Relaxed structures: Sn4Ge4SSe7

One point defect at a time was put into Sn4Ge4SSe7: Ge vacancy (site 3 of 3); S-on-Se antisite (site 5 of 5); Sn vacancy (site 3 of 3). The perfect cell has 32 atoms. Its lattice was held, and the atoms relaxed.

Sn4Ge4SSe7 (Pm), relaxed in r2SCAN+rVV10 (our DFT code):
{"group": "Pm", "cell": {"a": 4.557, "b": 7.875, "c": 11.204, "beta": 90.16}, "sites": [["Ge", "1a", 0.8745, 0, 0.8736], ["Ge", "1b", 0.8757, 0.5, 0.8728], ["Ge", "2c", 0.372, 0.2502, 0.6279], ["S", "1b", 0.5025, 0.5, 0.15], ["Se", "1a", 0.0078, 0, 0.6519], ["Se", "1a", 0.5158, 0, 0.1428], ["Se", "1b", 0.0076, 0.5, 0.6514], ["Se", "2c", 0.0115, 0.2511, 0.3546], ["Se", "2c", 0.5101, 0.2504, 0.8498], ["Sn", "1a", 0.6029, 0, 0.3862], ["Sn", "1b", 0.5949, 0.5, 0.3827], ["Sn", "2c", 0.1155, 0.2574, 0.112]]}

Sn4Ge4SSe7 (Pm), relaxed in rVV10 (our DFT code):
{"group": "Pm", "cell": {"a": 4.553, "b": 8.125, "c": 11.502, "beta": 90.19}, "sites": [["Ge", "1a", 0.8699, 0, 0.8715], ["Ge", "1b", 0.8701, 0.5, 0.8712], ["Ge", "2c", 0.3665, 0.2502, 0.6297], ["S", "1b", 0.5191, 0.5, 0.1484], ["Se", "1a", 0.5309, 0, 0.1401], ["Se", "1a", 0.9926, 0, 0.6493], ["Se", "1b", 0.9922, 0.5, 0.6496], ["Se", "2c", 0.0273, 0.2508, 0.357], ["Se", "2c", 0.4954, 0.2502, 0.8521], ["Sn", "1a", 0.6063, 0, 0.3834], ["Sn", "1b", 0.5998, 0.5, 0.3803], ["Sn", "2c", 0.1203, 0.2582, 0.1143]]}

Sn4Ge4SSe7 (Pm), relaxed in LDA (CP2K):
{"group": "Pm", "cell": {"a": 4.358, "b": 7.854, "c": 10.942, "beta": 90.13}, "sites": [["Ge", "1a", 0.877, 0, 0.8771], ["Ge", "1b", 0.8772, 0.5, 0.8769], ["Ge", "2c", 0.3737, 0.2504, 0.6236], ["S", "1b", 0.5194, 0.5, 0.1452], ["Se", "1a", 0.53, 0, 0.1391], ["Se", "1a", 0.9951, 0, 0.6487], ["Se", "1b", 0.9941, 0.5, 0.6491], ["Se", "2c", 0.0261, 0.2509, 0.3594], ["Se", "2c", 0.4974, 0.2504, 0.8525], ["Sn", "1a", 0.5975, 0, 0.389], ["Sn", "1b", 0.5921, 0.5, 0.3848], ["Sn", "2c", 0.1116, 0.2576, 0.1095]]}

A neutral Ge vacancy (site 3 of 3) in Sn4Ge4SSe7 (Pm), 32-atom cell, relaxed in r2SCAN+rVV10 (our DFT code):
31
Lattice="9.1136 0 -0.013 4.5568 -7.8746 -0.0065 -4.5407 0 -11.1974" pbc="T T T"
Ge 5.22 -3.954 -9.796
Ge 0.664 -3.92 -9.79
Ge 0.602 0 -9.746
Se 2.204 -5.855 -9.634
Se -2.353 -2.019 -9.627
Se 6.819 -5.964 -9.488
Se 2.262 -1.91 -9.481
Se 4.578 0 -7.401
Se 0.006 -3.984 -7.325
Se 4.563 -3.891 -7.331
Se -0.103 0 -7.339
Ge 2.815 -5.835 -7.237
Ge -1.742 -2.04 -7.231
Ge 7.53 -6.006 -7.013
Ge 2.973 -1.868 -7.007
Sn 6.25 0 -4.489
Sn 1.856 -3.936 -4.292
Sn 6.412 -3.939 -4.299
Sn 1.833 0 -4.32
Se 4.534 -5.896 -3.971
Se -0.023 -1.979 -3.964
Se 9.076 -5.881 -3.865
Se 4.519 -1.993 -3.859
S 2.276 -3.958 -1.686
S 6.833 -3.916 -1.692
Se 6.796 0 -1.704
Se 2.148 0 -1.598
Sn 4.037 -5.874 -1.221
Sn 8.594 -2 -1.228
Sn 8.479 -5.839 -1.02
Sn 3.922 -2.036 -1.013

A neutral Ge vacancy (site 3 of 3) in Sn4Ge4SSe7 (Pm), 32-atom cell, relaxed in rVV10 (our DFT code):
31
Lattice="9.1067 0 -0.0153 4.5534 -8.1248 -0.0076 -4.5349 0 -11.4943" pbc="T T T"
Ge 0.744 -4.067 -10.013
Ge 5.297 -4.058 -10.021
Ge 0.659 0 -9.954
Se 2.361 -6.07 -9.901
Se -2.193 -2.054 -9.893
Se 6.943 -6.141 -9.797
Se 2.389 -1.984 -9.79
Se 4.794 0 -7.667
Se 4.721 -4.024 -7.458
Ge 2.925 -6.044 -7.434
Se 0.167 -4.101 -7.45
Ge -1.629 -2.081 -7.426
Se 0.059 0 -7.436
Ge 7.661 -6.201 -7.259
Ge 3.108 -1.924 -7.252
Sn 6.22 0 -4.466
Sn 1.721 0 -4.389
Sn 1.75 -4.055 -4.336
Sn 6.303 -4.07 -4.344
Se 4.347 -6.087 -4.145
Se 8.921 -6.075 -4.091
Se -0.207 -2.037 -4.138
Se 4.368 -2.05 -4.084
S 2.106 -4.075 -1.666
S 6.659 -4.05 -1.673
Se 2.018 0 -1.586
Se 6.609 0 -1.646
Sn 3.938 -6.051 -1.269
Sn 8.492 -2.073 -1.276
Sn 8.417 -6.025 -1.176
Sn 3.863 -2.1 -1.168

A neutral Ge vacancy (site 3 of 3) in Sn4Ge4SSe7 (Pm), 32-atom cell, relaxed in LDA (CP2K):
31
Lattice="8.7155 0 -0.0101 4.3577 -7.8543 -0.005 -4.3456 0 -10.9373" pbc="T T T"
Ge 5.043 -3.963 -9.6
Ge 0.686 -3.891 -9.595
Ge 0.64 0 -9.539
Se 2.161 -5.893 -9.432
Se -2.197 -1.961 -9.427
Se 6.666 -5.943 -9.309
Se 2.308 -1.911 -9.304
Se 4.533 0 -7.208
Se 0.138 -3.949 -7.104
Se 4.496 -3.905 -7.109
Se 0.044 0 -7.087
Ge 2.763 -5.842 -7.033
Ge -1.594 -2.013 -7.028
Ge 7.262 -5.972 -6.783
Ge 2.905 -1.883 -6.778
Sn 5.915 0 -4.479
Sn 1.724 -3.918 -4.178
Sn 6.082 -3.937 -4.183
Sn 1.737 0 -4.145
Se 4.191 -5.887 -4.005
Se -0.167 -1.967 -4
Se 8.529 -5.861 -3.899
Se 4.171 -1.993 -3.894
Se 6.357 0 -1.606
S 2.035 -3.942 -1.537
S 6.392 -3.913 -1.542
Se 1.931 0 -1.429
Sn 3.809 -5.863 -1.241
Sn 8.166 -1.991 -1.246
Sn 8.102 -5.816 -0.978
Sn 3.744 -2.038 -0.973

A neutral S-on-Se antisite (site 5 of 5) in Sn4Ge4SSe7 (Pm), 32-atom cell, relaxed in r2SCAN+rVV10 (our DFT code):
32
Lattice="9.1136 0 -0.013 4.5568 -7.8746 -0.0065 -4.5407 0 -11.1974" pbc="T T T"
Ge 0.584 -3.937 -9.761
Ge 5.141 -3.937 -9.768
Ge -3.965 0 -9.785
Ge 0.529 0 -9.709
Se 2.258 -5.909 -9.526
Se 6.779 -5.917 -9.505
Se -2.299 -1.966 -9.52
Se 2.222 -1.958 -9.498
S -0.078 0 -7.36
Se -0.016 -3.925 -7.289
Se 4.541 -3.949 -7.295
Se 4.538 0 -7.313
Ge 2.922 -5.98 -7.045
Ge 7.437 -5.897 -7.029
Ge 2.88 -1.977 -7.022
Ge -1.635 -1.895 -7.038
Sn 1.852 -3.938 -4.298
Sn 6.408 -3.937 -4.304
Sn 1.816 0 -4.348
Sn 6.375 0 -4.34
Se 4.511 -5.9 -3.991
Se 9.065 -5.899 -3.994
Se -0.045 -1.974 -3.985
Se 4.509 -1.976 -3.987
S 2.267 -3.938 -1.692
S 6.824 -3.937 -1.699
Se 2.209 0 -1.623
Se 6.759 0 -1.614
Sn 4.028 -5.85 -1.268
Sn 8.589 -5.848 -1.272
Sn 4.032 -2.026 -1.265
Sn 8.585 -2.025 -1.274

A neutral S-on-Se antisite (site 5 of 5) in Sn4Ge4SSe7 (Pm), 32-atom cell, relaxed in rVV10 (our DFT code):
32
Lattice="9.1067 0 -0.0153 4.5534 -8.1248 -0.0076 -4.5349 0 -11.4943" pbc="T T T"
Ge 0.614 -4.062 -10.004
Ge 5.167 -4.063 -10.012
Ge -3.94 0 -10.021
Ge 0.557 0 -9.943
Se 2.325 -6.099 -9.809
Se 6.848 -6.103 -9.788
Se -2.229 -2.026 -9.801
Se 2.295 -2.022 -9.781
Se 4.611 -4.077 -7.47
Se 0.058 -4.048 -7.462
S -0.005 0 -7.533
Se 4.607 0 -7.48
Ge 2.952 -6.176 -7.255
Ge 7.462 -6.08 -7.24
Ge 2.908 -2.045 -7.232
Ge -1.602 -1.948 -7.247
Sn 1.827 -4.062 -4.382
Sn 6.381 -4.063 -4.39
Sn 1.791 0 -4.445
Sn 6.355 0 -4.416
Se 4.433 -6.089 -4.124
Se 8.988 -6.088 -4.128
Se -0.12 -2.035 -4.116
Se 4.435 -2.037 -4.12
S 2.188 -4.064 -1.715
S 6.741 -4.061 -1.723
Se 2.136 0 -1.648
Se 6.683 0 -1.62
Sn 4 -6.029 -1.323
Sn 8.556 -6.029 -1.333
Sn 4.003 -2.096 -1.326
Sn 8.553 -2.096 -1.331

A neutral S-on-Se antisite (site 5 of 5) in Sn4Ge4SSe7 (Pm), 32-atom cell, relaxed in LDA (CP2K):
32
Lattice="8.7155 0 -0.0101 4.3577 -7.8543 -0.005 -4.3456 0 -10.9373" pbc="T T T"
Ge 0.552 -3.924 -9.583
Ge 4.909 -3.93 -9.588
Ge -3.798 0 -9.607
Ge 0.484 0 -9.5
Se 2.218 -5.892 -9.338
Se 6.535 -5.905 -9.316
Se -2.139 -1.962 -9.333
Se 2.177 -1.949 -9.311
Se 0.045 -3.914 -7.097
Se 4.402 -3.94 -7.102
S -0.024 0 -7.137
Se 4.401 0 -7.116
Ge 2.785 -5.961 -6.831
Ge 7.111 -5.879 -6.822
Ge 2.754 -1.975 -6.817
Ge -1.573 -1.893 -6.826
Sn 1.749 0 -4.296
Sn 6.119 0 -4.257
Sn 1.781 -3.929 -4.217
Sn 6.139 -3.925 -4.222
Se 4.247 -5.885 -3.948
Se 8.605 -5.886 -3.948
Se -0.11 -1.969 -3.943
Se 4.247 -1.968 -3.943
S 2.091 -3.929 -1.595
S 6.449 -3.926 -1.6
Se 2.045 0 -1.556
Se 6.399 0 -1.529
Sn 3.866 -5.834 -1.203
Sn 8.224 -5.834 -1.208
Sn 3.866 -2.021 -1.203
Sn 8.223 -2.02 -1.208

A neutral Sn vacancy (site 3 of 3) in Sn4Ge4SSe7 (Pm), 32-atom cell, relaxed in r2SCAN+rVV10 (our DFT code):
31
Lattice="9.1136 0 -0.013 4.5568 -7.8746 -0.0065 -4.5407 0 -11.1974" pbc="T T T"
Ge 0.574 -3.964 -9.782
Ge 5.131 -3.911 -9.789
Ge 0.593 0 -9.836
Ge 5.109 0 -9.743
Se 6.814 -5.896 -9.625
Se 2.257 -1.979 -9.619
Se 2.24 -5.9 -9.505
Se -2.317 -1.975 -9.499
Se 0.064 0 -7.357
Se -0.019 -3.938 -7.309
Se 4.538 -3.937 -7.316
Se 4.507 0 -7.283
Ge 7.403 -5.889 -7.15
Ge 2.846 -1.985 -7.144
Ge 2.904 -5.938 -7.026
Ge -1.653 -1.936 -7.019
Sn 6.642 -4.03 -4.242
Sn 2.085 -3.844 -4.235
Se 4.726 -5.993 -4.057
Se 8.577 -6.039 -4.103
Se 0.169 -1.881 -4.05
Se 4.02 -1.836 -4.096
Sn 2.042 0 -3.73
Se 6.601 0 -1.931
S 6.806 -3.874 -1.654
S 2.249 -4 -1.648
Sn 3.868 -6.002 -1.281
Sn 8.709 -5.792 -1.317
Sn 4.152 -2.083 -1.31
Sn 8.425 -1.872 -1.287
Se 2.304 0 -1.187

A neutral Sn vacancy (site 3 of 3) in Sn4Ge4SSe7 (Pm), 32-atom cell, relaxed in rVV10 (our DFT code):
31
Lattice="9.1067 0 -0.0153 4.5534 -8.1248 -0.0076 -4.5349 0 -11.4943" pbc="T T T"
Ge 0.647 -4.091 -10.012
Ge 5.2 -4.034 -10.019
Ge 0.642 0 -10.044
Se 6.916 -6.093 -9.904
Se 2.363 -2.032 -9.896
Ge 5.163 0 -9.932
Se 2.357 -6.093 -9.787
Se -2.196 -2.031 -9.779
Se 0.111 -4.065 -7.466
Se 4.664 -4.06 -7.473
Se 0.182 0 -7.479
Se 4.659 0 -7.398
Ge 7.492 -6.09 -7.335
Ge 2.938 -2.035 -7.328
Ge 2.98 -6.118 -7.217
Ge -1.573 -2.007 -7.21
Sn 6.51 -4.121 -4.321
Sn 1.957 -4.004 -4.313
Se 4.565 -6.171 -4.215
Se 8.511 -6.201 -4.248
Se 0.011 -1.954 -4.207
Se 3.958 -1.924 -4.24
Sn 1.933 0 -3.881
Se 6.486 0 -2.009
S 2.121 -4.13 -1.675
S 6.675 -3.995 -1.683
Sn 3.796 -6.179 -1.356
Sn 8.639 -5.989 -1.381
Sn 4.086 -2.136 -1.373
Sn 8.349 -1.946 -1.364
Se 2.178 0 -1.266

A neutral Sn vacancy (site 3 of 3) in Sn4Ge4SSe7 (Pm), 32-atom cell, relaxed in LDA (CP2K):
31
Lattice="8.7155 0 -0.0101 4.3577 -7.8543 -0.005 -4.3456 0 -10.9373" pbc="T T T"
Ge 0.559 -3.955 -9.6
Ge 4.917 -3.899 -9.605
Ge 0.567 0 -9.629
Ge 4.87 0 -9.498
Se 6.594 -5.888 -9.432
Se 2.236 -1.966 -9.427
Se 2.219 -5.894 -9.334
Se -2.139 -1.96 -9.329
Se 0.076 -3.927 -7.11
Se 4.434 -3.927 -7.115
Se 0.146 0 -7.12
Se 4.413 0 -7.027
Ge 7.103 -5.873 -6.934
Ge 2.745 -1.981 -6.929
Ge 2.792 -5.906 -6.822
Ge -1.566 -1.948 -6.817
Sn 6.266 -3.982 -4.122
Sn 1.908 -3.872 -4.117
Se 8.264 -5.956 -4.033
Se 4.356 -5.936 -4.019
Se -0.002 -1.919 -4.014
Se 3.907 -1.898 -4.028
Sn 1.899 0 -3.794
Se 6.264 0 -1.863
S 2.046 -3.975 -1.537
S 6.404 -3.879 -1.542
Sn 8.301 -5.808 -1.25
Sn 3.722 -5.951 -1.241
Sn 3.943 -2.047 -1.245
Sn 8.08 -1.903 -1.246
Se 2.085 0 -1.23
